Relaxed structures from a DFT study of Si on O's site in ZrO2 (P21/c)

They can include metastable forms and reference structures, such as a clean host or a free molecule. Learned potentials proposed many of the starting structures, and made any amorphous part.

A periodic cell (O95SiZr48, charge -1, atomic moments summing to 0.6 μB), relaxed in r2SCAN:
144
Lattice="-4.2916 10.4506 -5.2504 -4.2916 -10.4506 -5.2504 -6.8758 0 10.5295" pbc="T T T"
Zr -7.647 0.186 -8.972
O -8.773 -1.427 -7.801
O -6.991 -4.494 -7.025
Zr -10.266 -0.189 -6.755
Zr -8.072 -2.884 -6.364
Zr -8.306 2.542 -6.285
O -6.191 -2.033 -6.206
Si -7.261 0.276 -6.226
O -6.415 3.429 -6.097
O -4.533 -9.195 -5.366
O -4.455 1.281 -5.357
O -4.541 6.48 -5.366
O -4.493 -4.015 -5.349
O -9.893 1.341 -5.305
O -9.257 -1.339 -5.124
O -7.37 -3.476 -4.423
Zr -5.64 -7.612 -4.158
Zr -5.62 -2.415 -4.181
O -7.576 2.048 -4.167
Zr -5.692 2.811 -4.152
Zr -10.791 -2.383 -4.138
Zr -5.626 8.046 -4.146
Zr -8.502 0.228 -3.782
Zr -8.567 -5.007 -3.735
Zr -3.391 -5.016 -3.719
Zr -3.369 0.224 -3.719
Zr -3.401 5.407 -3.737
Zr -8.537 5.472 -3.705
O -6.834 -6.079 -3.457
O -6.751 4.472 -3.492
O -11.972 -0.858 -3.421
O -6.806 -0.924 -3.423
O -4.988 -9.044 -2.762
O -4.986 1.322 -2.754
O -10.137 -3.882 -2.73
O -4.973 -3.862 -2.744
O -10.147 1.345 -2.69
O -4.955 6.546 -2.74
O -4.529 -6.503 -2.524
O -9.641 -1.345 -2.512
O -4.458 -1.341 -2.52
O -4.499 3.84 -2.533
O -9.627 3.886 -2.487
O -2.656 -4.377 -1.78
O -7.822 -4.337 -1.809
O -7.801 0.813 -1.776
O -2.644 0.851 -1.8
O -7.797 6.086 -1.779
O -12.96 0.845 -1.744
Zr -6.112 -5.394 -1.523
Zr -11.198 -0.217 -1.508
Zr -6.057 -0.237 -1.523
Zr -6.049 5.007 -1.533
Zr -8.988 -2.806 -1.094
Zr -3.823 -2.816 -1.106
Zr -8.955 2.369 -1.118
Zr -3.832 2.38 -1.11
Zr -8.957 7.634 -1.08
O -2.071 3.433 -0.85
O -7.262 -6.939 -0.803
O -12.381 -1.776 -0.801
O -7.237 -1.759 -0.803
O -2.072 -1.754 -0.827
O -7.221 3.46 -0.847
O -7.246 8.727 -0.816
O -10.551 -3.947 -0.096
O -5.405 -3.924 -0.115
O -10.541 1.269 -0.085
O -5.395 1.26 -0.112
O -10.547 6.488 -0.088
O -5.397 6.466 -0.112
O -10.059 -6.479 0.126
O -4.993 -6.412 0.149
O -10.056 -1.261 0.105
O -4.905 -1.262 0.118
O -10.054 3.949 0.138
O -4.904 3.945 0.106
O -8.226 -3.477 0.842
O -3.102 -3.431 0.842
O -8.207 1.748 0.825
O -3.085 1.754 0.821
O -8.233 6.968 0.841
O -8.281 -8.662 0.879
O -13.399 -3.465 0.889
O -13.388 1.764 0.922
Zr -11.64 -2.405 1.126
Zr -6.479 -2.397 1.111
Zr -11.63 2.823 1.129
Zr -6.473 2.825 1.1
Zr -6.514 -7.627 1.161
Zr -9.402 -5.009 1.541
Zr -9.364 0.21 1.509
Zr -4.228 0.215 1.546
Zr -9.403 5.436 1.544
O -7.681 -6.079 1.846
O -12.716 -0.79 1.809
O -7.631 -0.846 1.801
O -2.481 -0.842 1.809
O -12.811 4.364 1.829
O -7.661 4.353 1.809
O -10.995 -3.928 2.541
O -5.827 -3.876 2.533
O -10.936 1.327 2.536
O -5.82 1.346 2.521
O -10.978 6.557 2.543
O -10.358 -1.458 2.691
O -5.339 3.879 2.742
O -10.486 -6.595 2.767
O -5.333 -1.345 2.753
O -10.496 3.866 2.762
O -10.49 9.092 2.771
O -8.647 -4.388 3.482
O -8.655 0.841 3.47
O -3.485 0.875 3.462
O -8.658 6.07 3.482
Zr -12.068 -5.468 3.748
Zr -6.91 -0.226 3.747
Zr -6.904 5.011 3.737
Zr -6.899 -5.456 3.758
Zr -11.797 -0.249 3.751
Zr -12.086 4.983 3.761
Zr -9.839 -8.068 4.194
Zr -9.805 -2.884 4.177
Zr -9.8 2.409 4.183
Zr -4.666 2.388 4.16
Zr -9.833 7.609 4.182
O -8.073 -1.772 4.443
O -8.073 3.473 4.443
O -8.09 -6.993 4.465
O -6.26 1.263 5.148
O -10.921 -6.517 5.394
O -10.854 -1.285 5.389
O -5.768 -1.266 5.391
O -10.945 3.95 5.375
O -10.913 9.169 5.393
O -9.068 -3.488 6.118
O -9.049 1.752 6.111
Zr -7.339 -2.403 6.38
Zr -7.321 2.825 6.376
Zr -5.115 0.217 6.804
O -8.507 -0.862 7.077
O -8.512 4.359 7.053
O -6.685 1.334 7.792
Zr -7.768 -0.223 9.013

A periodic cell (O95SiZr48, charge +1, atomic moments summing to 0.6 μB), relaxed in r2SCAN:
144
Lattice="-4.2916 10.4506 -5.2504 -4.2916 -10.4506 -5.2504 -6.8758 0 10.5295" pbc="T T T"
Zr -7.621 0.23 -9.088
O -9.174 1.36 -7.976
O -8.484 -1.168 -7.496
O -6.953 -4.393 -7.036
Zr -10.362 -0.185 -6.688
Si -7.406 -0.201 -6.37
Zr -8.186 -2.987 -6.282
Zr -8.198 2.416 -6.267
O -6.495 -1.685 -6.068
O -6.354 3.338 -6.146
O -4.526 -9.173 -5.384
O -4.559 -3.948 -5.361
O -4.5 1.295 -5.361
O -4.55 6.48 -5.359
O -9.871 1.324 -5.285
O -9.284 -1.371 -5.06
O -7.349 -3.527 -4.426
O -7.481 1.942 -4.273
Zr -5.69 8.015 -4.206
Zr -5.612 -7.624 -4.132
Zr -10.827 -2.398 -4.079
Zr -5.619 -2.402 -4.124
Zr -5.646 2.826 -4.143
Zr -8.54 0.222 -3.76
Zr -8.558 -5.043 -3.685
Zr -3.398 -5.015 -3.712
Zr -3.384 0.229 -3.724
Zr -8.565 5.438 -3.713
Zr -3.397 5.44 -3.727
O -6.809 -0.875 -3.454
O -6.765 4.449 -3.499
O -6.825 -6.124 -3.422
O -11.986 -0.858 -3.403
O -10.124 -3.885 -2.703
O -4.982 -3.872 -2.728
O -10.146 1.35 -2.689
O -4.975 1.35 -2.741
O -4.975 6.657 -2.716
O -4.503 -6.561 -2.492
O -9.651 -1.34 -2.48
O -4.487 -1.343 -2.52
O -9.63 3.891 -2.5
O -4.497 3.892 -2.506
O -7.802 -4.355 -1.791
O -2.673 -4.401 -1.764
O -7.803 0.839 -1.788
O -2.651 0.861 -1.806
O -7.807 6.089 -1.796
O -12.975 0.855 -1.736
Zr -6.085 -5.452 -1.505
Zr -11.209 -0.209 -1.491
Zr -6.065 -0.211 -1.514
Zr -6.096 4.979 -1.522
Zr -8.972 -2.815 -1.083
Zr -3.857 -2.836 -1.112
Zr -8.978 2.377 -1.107
Zr -3.822 2.398 -1.088
Zr -8.979 7.624 -1.075
O -7.272 -6.953 -0.78
O -12.401 -1.751 -0.79
O -7.217 -1.755 -0.813
O -2.101 -1.763 -0.845
O -7.23 3.459 -0.835
O -2.081 3.469 -0.813
O -7.257 8.713 -0.788
O -5.411 -3.965 -0.099
O -10.552 -3.941 -0.086
O -10.545 1.278 -0.081
O -5.38 1.253 -0.096
O -5.437 6.419 -0.07
O -10.566 6.497 -0.083
O -10.071 -6.476 0.139
O -4.939 -6.492 0.12
O -10.058 -1.257 0.121
O -4.887 -1.273 0.13
O -4.905 3.924 0.132
O -10.051 3.963 0.129
O -8.227 -3.461 0.85
O -3.111 -3.458 0.818
O -8.203 1.745 0.82
O -3.041 1.714 0.828
O -8.249 6.964 0.845
O -8.283 -8.675 0.883
O -13.396 -3.46 0.876
O -13.374 1.8 0.901
Zr -11.632 -2.398 1.121
Zr -6.477 -2.397 1.117
Zr -6.477 2.823 1.119
Zr -11.617 2.861 1.117
Zr -6.524 -7.62 1.158
Zr -9.407 -4.993 1.547
Zr -9.352 0.216 1.509
Zr -4.223 0.21 1.548
Zr -9.409 5.44 1.552
O -7.681 -6.064 1.839
O -12.718 -0.782 1.814
O -7.629 -0.847 1.81
O -12.807 4.391 1.817
O -7.665 4.354 1.822
O -2.391 -0.862 1.871
O -11 -3.899 2.547
O -5.835 -3.875 2.534
O -5.804 1.339 2.523
O -10.928 1.373 2.524
O -10.991 6.561 2.552
O -10.391 -1.414 2.715
O -10.501 -6.573 2.768
O -5.32 -1.344 2.76
O -10.495 3.886 2.764
O -5.348 3.878 2.763
O -10.514 9.101 2.786
O -8.664 -4.372 3.487
O -8.662 0.851 3.475
O -3.496 0.876 3.47
O -8.658 6.09 3.481
Zr -11.786 -0.148 3.695
Zr -6.912 5.023 3.75
Zr -12.07 -5.451 3.76
Zr -6.913 -5.434 3.751
Zr -6.914 -0.222 3.755
Zr -12.09 4.986 3.755
Zr -9.832 -8.036 4.166
Zr -9.82 -2.86 4.183
Zr -9.793 2.433 4.186
Zr -4.694 2.399 4.184
Zr -9.838 7.611 4.184
O -8.086 -6.975 4.451
O -8.093 -1.756 4.456
O -8.084 3.488 4.457
O -6.276 1.271 5.155
O -10.924 -6.487 5.401
O -10.94 -1.273 5.371
O -5.781 -1.265 5.398
O -10.94 3.969 5.387
O -10.959 9.163 5.433
O -9.106 -3.47 6.126
O -9.08 1.765 6.111
Zr -7.353 -2.4 6.387
Zr -7.342 2.837 6.386
Zr -5.133 0.219 6.813
O -8.531 -0.856 7.075
O -8.538 4.369 7.076
O -6.7 1.346 7.79
Zr -7.793 -0.212 8.999

A periodic cell (O95SiZr48, charge +3, atomic moments summing to 0.6 μB), relaxed in r2SCAN:
144
Lattice="-4.2916 10.4506 -5.2504 -4.2916 -10.4506 -5.2504 -6.8758 0 10.5295" pbc="T T T"
Zr -7.636 0.212 -9.12
O -9.073 1.331 -7.943
O -8.51 -1.198 -7.551
O -6.898 -4.39 -7.065
Zr -10.463 -0.137 -6.758
Zr -8.152 -3.075 -6.322
Si -7.662 -0.407 -6.261
Zr -8.174 2.436 -6.242
O -6.338 3.323 -6.149
O -6.491 -1.594 -6.044
O -4.515 -9.177 -5.383
O -4.552 -3.944 -5.354
O -4.536 1.258 -5.367
O -4.541 6.482 -5.368
O -9.815 1.294 -5.282
O -8.98 -1.232 -5.182
O -7.325 -3.529 -4.45
O -7.437 1.901 -4.285
Zr -5.684 8.008 -4.215
Zr -5.599 -7.62 -4.135
Zr -10.792 -2.391 -4.099
Zr -5.605 -2.403 -4.093
Zr -5.613 2.829 -4.135
Zr -3.373 5.425 -3.755
Zr -8.543 -5.043 -3.677
Zr -3.385 -5.017 -3.709
Zr -3.381 0.228 -3.722
Zr -8.56 5.439 -3.702
Zr -8.542 0.296 -3.617
O -6.795 -0.835 -3.451
O -6.77 4.424 -3.486
O -6.811 -6.12 -3.421
O -11.947 -0.847 -3.421
O -10.11 -3.864 -2.713
O -4.975 -3.871 -2.723
O -10.14 1.379 -2.659
O -4.96 1.357 -2.732
O -4.952 6.624 -2.734
O -4.496 -6.573 -2.485
O -9.626 -1.324 -2.521
O -4.477 -1.349 -2.519
O -9.625 3.905 -2.497
O -4.475 3.897 -2.511
O -7.789 -4.351 -1.795
O -2.668 -4.411 -1.761
O -2.642 0.864 -1.807
O -7.785 6.111 -1.792
O -12.964 0.852 -1.742
O -7.796 0.864 -1.734
Zr -6.075 -5.454 -1.504
Zr -11.213 -0.205 -1.486
Zr -6.04 -0.208 -1.506
Zr -6.095 4.971 -1.53
Zr -8.957 -2.811 -1.085
Zr -3.842 -2.843 -1.107
Zr -8.994 2.42 -1.064
Zr -3.799 2.411 -1.087
Zr -8.962 7.635 -1.075
O -7.26 -6.96 -0.783
O -7.206 -1.751 -0.823
O -2.086 -1.774 -0.848
O -12.406 -1.732 -0.779
O -7.232 3.471 -0.82
O -2.059 3.483 -0.802
O -7.152 8.712 -0.776
O -5.397 -3.972 -0.09
O -10.545 -3.934 -0.09
O -10.543 1.278 -0.064
O -5.369 1.269 -0.094
O -10.519 6.509 -0.084
O -5.413 6.459 -0.083
O -10.07 -6.474 0.137
O -4.916 -6.507 0.122
O -10.053 -1.257 0.115
O -4.884 -1.267 0.119
O -4.9 3.947 0.126
O -10.05 3.974 0.133
O -8.218 -3.458 0.841
O -3.097 -3.458 0.825
O -3.022 1.719 0.834
O -8.266 -8.68 0.871
O -13.383 -3.462 0.862
O -13.366 1.773 0.905
O -8.215 1.778 0.851
O -8.208 7.003 0.866
Zr -11.628 -2.405 1.108
Zr -6.47 -2.398 1.115
Zr -6.476 2.842 1.125
Zr -11.617 2.854 1.123
Zr -6.531 -7.613 1.15
Zr -9.397 -4.988 1.542
Zr -9.339 0.223 1.51
Zr -4.257 0.228 1.512
Zr -9.395 5.45 1.554
O -7.667 -6.059 1.834
O -7.616 -0.843 1.805
O -2.403 -0.84 1.837
O -12.804 4.382 1.817
O -7.651 4.382 1.818
O -12.764 -0.81 1.868
O -10.976 -3.879 2.546
O -5.82 -3.862 2.545
O -10.962 1.339 2.545
O -5.815 1.355 2.523
O -10.985 6.558 2.545
O -10.415 -1.373 2.737
O -10.48 -6.573 2.764
O -5.292 -1.33 2.759
O -10.484 3.876 2.754
O -5.343 3.896 2.763
O -10.504 9.101 2.771
O -8.652 -4.375 3.485
O -8.666 0.843 3.476
O -3.523 0.905 3.45
O -8.656 6.096 3.48
Zr -11.808 -0.194 3.691
Zr -12.079 4.987 3.742
Zr -12.024 -5.459 3.759
Zr -6.905 -5.426 3.753
Zr -6.905 -0.217 3.751
Zr -6.918 5.032 3.752
Zr -9.816 -8.036 4.163
Zr -9.797 -2.864 4.194
Zr -9.797 2.42 4.179
Zr -4.72 2.434 4.192
Zr -9.838 7.612 4.172
O -8.082 3.481 4.445
O -8.073 -6.979 4.455
O -8.078 -1.757 4.454
O -6.271 1.273 5.157
O -10.904 -6.492 5.402
O -10.952 -1.289 5.361
O -5.754 -1.261 5.388
O -10.934 3.961 5.377
O -10.948 9.168 5.415
O -9.09 -3.476 6.123
O -9.096 1.766 6.104
Zr -7.339 -2.395 6.382
Zr -7.343 2.828 6.381
Zr -5.121 0.218 6.807
O -8.529 -0.856 7.069
O -8.517 4.362 7.075
O -6.69 1.346 7.787
Zr -7.79 -0.211 8.985

A periodic cell (O95SiZr48, charge +6), relaxed in r2SCAN:
144
Lattice="-4.2916 10.4506 -5.2504 -4.2916 -10.4506 -5.2504 -6.8758 0 10.5295" pbc="T T T"
Zr -7.786 0.036 -9.032
Si -6.929 3.162 -8.143
O -8.753 -1.371 -7.797
O -8.971 1.251 -7.751
O -6.941 -4.328 -7.066
Zr -10.402 -0.267 -6.754
O -6.422 2.968 -6.613
Zr -8.117 -2.821 -6.336
O -6.436 -1.543 -6.047
Zr -8.457 2.385 -6.02
O -4.572 -3.863 -5.402
O -4.549 1.251 -5.366
O -4.514 6.515 -5.371
O -4.444 -9.156 -5.318
O -9.85 1.198 -5.207
O -9.209 -1.282 -5.131
O -7.338 1.617 -4.555
O -7.34 -3.48 -4.443
O -7.379 6.965 -4.427
Zr -5.671 -7.614 -4.249
Zr -5.672 -2.318 -4.157
Zr -5.676 8.023 -4.158
Zr -10.792 -2.393 -4.126
Zr -5.586 2.752 -4.108
Zr -3.503 -4.787 -3.833
Zr -8.546 -4.999 -3.737
Zr -3.357 0.221 -3.715
Zr -8.55 5.453 -3.687
Zr -3.402 5.454 -3.728
Zr -8.601 0.145 -3.638
O -6.835 4.272 -3.566
O -6.685 -6.064 -3.394
O -6.848 -0.882 -3.384
O -11.971 -0.837 -3.398
O -4.179 -6.735 -2.659
O -10.097 -3.868 -2.73
O -4.994 -3.87 -2.732
O -4.966 1.348 -2.729
O -10.129 1.357 -2.662
O -4.981 6.557 -2.746
O -9.658 -1.329 -2.482
O -4.487 -1.339 -2.521
O -9.659 3.893 -2.506
O -4.482 3.868 -2.54
O -2.672 -4.455 -1.791
O -7.841 -4.357 -1.756
O -7.757 0.897 -1.823
O -2.633 0.879 -1.801
O -7.78 6.077 -1.818
O -12.998 0.885 -1.653
Zr -6.19 -5.354 -1.477
Zr -11.241 -0.183 -1.493
Zr -6.049 -0.235 -1.49
Zr -6.034 5.02 -1.535
Zr -3.831 -2.821 -1.088
Zr -8.899 2.422 -1.13
Zr -3.837 2.395 -1.102
Zr -8.984 7.618 -1.094
Zr -9.01 -2.78 -1.049
O -7.215 -6.994 -0.782
O -2.09 -1.774 -0.849
O -7.256 -1.73 -0.784
O -7.175 3.478 -0.841
O -2.069 3.49 -0.816
O -7.236 8.674 -0.812
O -12.42 -1.696 -0.743
O -12.371 3.425 -0.725
O -5.408 -3.956 -0.088
O -10.591 -3.904 -0.085
O -10.514 1.298 -0.084
O -5.365 1.268 -0.092
O -10.552 6.502 -0.074
O -5.386 6.485 -0.106
O -10.079 -6.459 0.107
O -4.965 -6.482 0.121
O -4.902 -1.281 0.121
O -10.088 -1.232 0.14
O -9.984 3.994 0.099
O -4.862 3.964 0.116
O -3.023 1.729 0.825
O -8.217 1.786 0.831
O -8.225 6.998 0.835
O -8.31 -8.66 0.909
O -8.241 -3.463 0.856
O -13.415 -3.406 0.886
Zr -11.357 2.799 1.03
Zr -11.663 -2.375 1.125
Zr -6.487 -2.395 1.127
Zr -6.458 2.842 1.115
Zr -6.621 -7.618 1.223
O -13.492 1.945 1.373
Zr -9.436 -4.976 1.526
Zr -9.326 0.222 1.536
Zr -4.26 0.207 1.543
Zr -9.343 5.471 1.543
O -7.639 -0.851 1.829
O -2.479 -0.841 1.805
O -12.89 4.354 1.774
O -7.637 4.379 1.813
O -7.717 -6.066 1.865
O -12.855 -0.701 1.931
O -10.987 -3.857 2.527
O -10.952 1.347 2.533
O -5.812 1.355 2.532
O -11.004 6.559 2.547
O -5.843 -3.882 2.55
O -10.516 -6.56 2.729
O -10.524 3.906 2.704
O -5.308 3.893 2.74
O -10.48 -1.345 2.756
O -5.321 -1.339 2.751
O -10.495 9.103 2.755
O -8.687 -4.389 3.501
O -8.662 0.862 3.484
O -3.481 0.884 3.467
O -8.654 6.111 3.47
Zr -12.085 -5.388 3.709
Zr -6.896 5.027 3.737
Zr -11.99 5.164 3.73
Zr -6.925 -5.414 3.753
Zr -11.876 -0.26 3.79
Zr -6.893 -0.195 3.753
Zr -9.876 -7.964 4.108
Zr -9.78 -2.818 4.147
Zr -9.816 2.412 4.162
Zr -4.695 2.408 4.163
Zr -9.8 7.643 4.169
O -8.069 -1.742 4.446
O -8.127 3.515 4.438
O -6.276 1.289 5.16
O -11.118 3.962 5.323
O -10.974 9.176 5.349
O -10.901 -6.406 5.352
O -10.885 -1.266 5.376
O -5.754 -1.247 5.382
O -9.078 -3.439 6.104
O -9.133 1.802 6.096
Zr -7.363 2.842 6.348
Zr -7.31 -2.362 6.356
Zr -5.141 0.215 6.82
O -8.505 -0.838 7.067
O -8.551 4.389 7.066
O -6.707 1.367 7.797
Zr -7.795 -0.211 8.98

A periodic cell (O95SiZr48, charge +5, atomic moments summing to 0.5 μB), relaxed in r2SCAN:
144
Lattice="-4.2916 10.4506 -5.2504 -4.2916 -10.4506 -5.2504 -6.8758 0 10.5295" pbc="T T T"
Zr -7.796 0.094 -8.969
Si -6.87 3.087 -8.007
O -9.228 1.275 -7.855
O -8.764 -1.343 -7.756
O -6.935 -4.337 -7.047
Zr -10.434 -0.281 -6.749
O -6.337 3.259 -6.443
Zr -8.121 -2.829 -6.321
Zr -8.448 2.302 -6.08
O -6.433 -1.587 -6.036
O -4.555 -3.884 -5.384
O -4.543 1.262 -5.38
O -4.51 6.521 -5.354
O -4.427 -9.156 -5.314
O -9.854 1.16 -5.216
O -9.215 -1.307 -5.114
O -7.323 1.574 -4.588
O -7.335 -3.5 -4.43
O -7.355 6.938 -4.439
Zr -5.656 -7.652 -4.208
Zr -10.789 -2.407 -4.113
Zr -5.655 -2.346 -4.148
Zr -5.59 2.765 -4.142
Zr -5.665 8.032 -4.143
Zr -3.467 -4.834 -3.814
Zr -8.532 -5.016 -3.723
Zr -3.359 0.218 -3.717
Zr -8.542 5.436 -3.702
Zr -3.39 5.453 -3.712
Zr -8.588 0.131 -3.642
O -6.829 4.264 -3.541
O -6.671 -6.083 -3.384
O -6.844 -0.91 -3.378
O -11.97 -0.848 -3.392
O -10.084 -3.88 -2.719
O -4.974 -3.898 -2.728
O -10.117 1.348 -2.669
O -4.965 1.346 -2.747
O -4.972 6.568 -2.729
O -4.139 -6.755 -2.627
O -4.48 -1.352 -2.516
O -9.654 -1.34 -2.472
O -9.65 3.884 -2.512
O -4.483 3.869 -2.531
O -2.633 -4.397 -1.821
O -7.747 0.896 -1.832
O -2.632 0.871 -1.798
O -7.779 6.072 -1.822
O -7.819 -4.372 -1.745
O -12.983 0.89 -1.657
Zr -6.158 -5.38 -1.472
Zr -11.235 -0.19 -1.488
Zr -6.041 -0.24 -1.495
Zr -6.034 5.011 -1.53
Zr -3.814 -2.831 -1.087
Zr -8.898 2.412 -1.129
Zr -3.83 2.392 -1.102
Zr -8.987 7.604 -1.092
Zr -8.998 -2.795 -1.045
O -7.208 -7.011 -0.785
O -2.082 -1.76 -0.825
O -7.253 -1.731 -0.78
O -7.181 3.478 -0.83
O -2.067 3.469 -0.81
O -7.247 8.651 -0.796
O -12.411 -1.702 -0.742
O -12.365 3.442 -0.725
O -5.397 -3.963 -0.088
O -10.58 -3.913 -0.078
O -10.517 1.297 -0.086
O -5.375 1.263 -0.098
O -10.552 6.498 -0.076
O -5.385 6.47 -0.092
O -10.073 -6.466 0.121
O -4.93 -6.507 0.102
O -4.904 -1.285 0.125
O -10.081 -1.238 0.148
O -9.976 3.997 0.095
O -4.863 3.954 0.125
O -3.04 1.72 0.828
O -8.218 1.775 0.828
O -8.222 6.984 0.84
O -8.296 -8.667 0.911
O -8.232 -3.471 0.856
O -13.398 -3.423 0.888
Zr -11.357 2.812 1.032
Zr -11.662 -2.369 1.138
Zr -6.484 -2.399 1.129
Zr -6.461 2.838 1.119
Zr -6.594 -7.623 1.207
O -13.459 1.959 1.363
Zr -9.432 -4.978 1.536
Zr -9.337 0.218 1.546
Zr -4.272 0.205 1.542
Zr -9.346 5.47 1.553
O -7.649 -0.862 1.836
O -2.524 -0.883 1.822
O -12.875 4.303 1.822
O -7.638 4.372 1.826
O -7.706 -6.076 1.856
O -12.862 -0.728 1.918
O -10.984 -3.858 2.538
O -5.835 -3.893 2.542
O -10.959 1.36 2.535
O -5.828 1.35 2.531
O -10.988 6.564 2.55
O -10.503 -6.561 2.745
O -10.5 3.91 2.716
O -5.336 -1.352 2.758
O -10.498 -1.334 2.766
O -5.306 3.885 2.75
O -10.493 9.109 2.775
O -8.673 -4.378 3.491
O -8.656 0.865 3.481
O -3.527 0.851 3.483
O -8.644 6.117 3.478
Zr -12.086 -5.41 3.736
Zr -6.917 -5.415 3.743
Zr -6.894 5.022 3.748
Zr -11.936 -0.249 3.785
Zr -6.897 -0.204 3.761
Zr -11.984 5.146 3.761
Zr -9.864 -7.964 4.125
Zr -9.793 -2.819 4.154
Zr -9.81 2.41 4.166
Zr -4.697 2.4 4.173
Zr -9.8 7.646 4.186
O -8.08 -1.737 4.459
O -8.114 3.509 4.45
O -6.272 1.281 5.169
O -10.91 -6.425 5.363
O -10.9 -1.264 5.382
O -5.757 -1.255 5.395
O -11.039 3.971 5.36
O -10.959 9.191 5.395
O -9.061 -3.47 6.09
O -9.115 1.782 6.096
Zr -7.314 -2.369 6.369
Zr -7.357 2.839 6.362
Zr -5.134 0.215 6.827
O -8.51 -0.855 7.086
O -8.541 4.378 7.084
O -6.7 1.367 7.807
Zr -7.785 -0.211 9

A periodic cell (O95SiZr48, charge -4), relaxed in r2SCAN:
144
Lattice="-4.2916 10.4506 -5.2504 -4.2916 -10.4506 -5.2504 -6.8758 0 10.5295" pbc="T T T"
Zr -7.583 0.356 -8.773
O -8.744 -1.367 -7.752
O -6.882 -4.332 -7.072
Si -6.181 1.922 -7.108
Zr -10.289 -0.226 -6.753
Zr -8.101 -2.859 -6.348
Zr -8.399 2.475 -6.252
O -6.38 -1.764 -6.024
O -6.857 4.156 -5.687
O -4.528 -3.985 -5.373
O -4.533 6.461 -5.372
O -4.519 -9.152 -5.324
O -4.379 1.119 -5.295
O -9.934 1.222 -5.259
O -9.195 -1.327 -5.126
Zr -5.787 2.696 -4.487
O -7.31 6.955 -4.455
O -7.359 -3.497 -4.412
O -7.636 1.867 -4.288
Zr -10.792 -2.415 -4.151
Zr -5.618 -7.606 -4.138
Zr -5.634 -2.382 -4.133
Zr -5.567 8.078 -4.145
Zr -8.361 5.352 -3.773
Zr -8.56 -5.012 -3.717
Zr -3.402 -4.985 -3.741
Zr -8.599 0.199 -3.733
Zr -3.353 0.209 -3.681
Zr -3.433 5.389 -3.732
O -6.799 -0.825 -3.47
O -6.857 -6.095 -3.442
O -11.972 -0.9 -3.436
O -6.748 4.221 -3.27
O -5.087 -9.076 -2.71
O -10.13 -3.886 -2.722
O -4.992 -3.856 -2.749
O -10.157 1.323 -2.684
O -4.965 1.364 -2.747
O -4.951 6.565 -2.734
O -4.567 -6.485 -2.514
O -9.653 -1.36 -2.496
O -4.485 -1.327 -2.496
O -9.635 3.848 -2.467
O -4.343 3.962 -2.392
O -2.579 -4.189 -1.948
O -12.909 0.883 -1.879
O -7.822 -4.349 -1.802
O -7.817 0.826 -1.768
O -2.601 0.885 -1.79
O -7.731 6.075 -1.834
Zr -6.107 -5.413 -1.508
Zr -11.217 -0.221 -1.501
Zr -6.058 -0.187 -1.525
Zr -6.008 4.939 -1.495
Zr -8.974 -2.819 -1.082
Zr -3.791 -2.82 -1.117
Zr -8.966 2.376 -1.08
Zr -3.819 2.398 -1.121
Zr -8.93 7.559 -1.121
O -7.281 -6.977 -0.827
O -7.224 -1.759 -0.829
O -12.416 -1.726 -0.763
O -2.093 -1.68 -0.777
O -2.064 3.481 -0.809
O -7.221 8.676 -0.816
O -7.246 3.484 -0.738
O -5.348 -3.932 -0.158
O -10.537 -3.96 -0.096
O -10.499 1.238 -0.105
O -5.388 1.267 -0.115
O -10.531 6.469 -0.115
O -5.378 6.467 -0.091
O -10.07 -6.493 0.128
O -10.059 -1.301 0.115
O -4.902 -1.258 0.122
O -10.055 3.925 0.149
O -5.12 -6.431 0.199
O -4.907 3.926 0.159
O -13.22 1.546 0.598
O -8.291 -8.691 0.838
O -13.359 -3.531 0.83
O -8.183 -3.517 0.812
O -8.16 1.701 0.827
O -3.071 1.744 0.826
O -8.2 6.92 0.804
Zr -6.415 -2.451 1.1
Zr -11.653 -2.415 1.116
Zr -6.478 2.821 1.134
Zr -6.541 -7.646 1.171
Zr -11.672 2.768 1.184
Zr -9.401 -5.012 1.539
Zr -9.308 0.174 1.511
Zr -4.214 0.208 1.534
Zr -9.431 5.411 1.557
O -7.594 -0.932 1.822
O -2.503 -0.892 1.825
O -7.664 4.342 1.842
O -12.806 4.43 1.764
O -7.713 -6.127 1.859
O -12.839 -0.958 1.95
O -10.971 -3.908 2.528
O -5.765 -3.942 2.482
O -10.721 1.276 2.48
O -5.804 1.317 2.517
O -10.961 6.578 2.526
O -10.381 -1.408 2.713
O -5.291 -1.397 2.746
O -10.491 -6.573 2.751
O -10.404 3.915 2.761
O -5.351 3.869 2.765
O -10.473 9.107 2.774
O -8.617 -4.352 3.436
O -8.558 0.848 3.481
O -3.51 0.832 3.465
O -8.619 6.123 3.453
Zr -12.069 -5.46 3.741
Zr -6.883 -0.259 3.74
Zr -12.172 4.895 3.745
Zr -6.926 4.996 3.747
Zr -6.89 -5.479 3.754
Zr -11.94 -0.374 3.756
Zr -9.819 -8.085 4.16
Zr -9.802 -2.873 4.169
Zr -9.849 2.378 4.155
Zr -4.675 2.365 4.155
Zr -9.86 7.594 4.189
O -8.103 -6.958 4.465
O -8.081 -1.757 4.458
O -8.105 3.483 4.457
O -6.262 1.237 5.151
O -10.89 -6.513 5.392
O -10.863 -1.361 5.442
O -5.754 -1.306 5.381
O -10.952 3.91 5.401
O -10.909 9.17 5.391
O -9.047 -3.507 6.034
O -9.026 1.72 6.105
Zr -7.335 -2.411 6.38
Zr -7.345 2.82 6.369
Zr -5.12 0.198 6.779
O -8.502 -0.905 7.123
O -8.526 4.34 7.075
O -6.682 1.331 7.798
Zr -7.729 -0.217 9.058
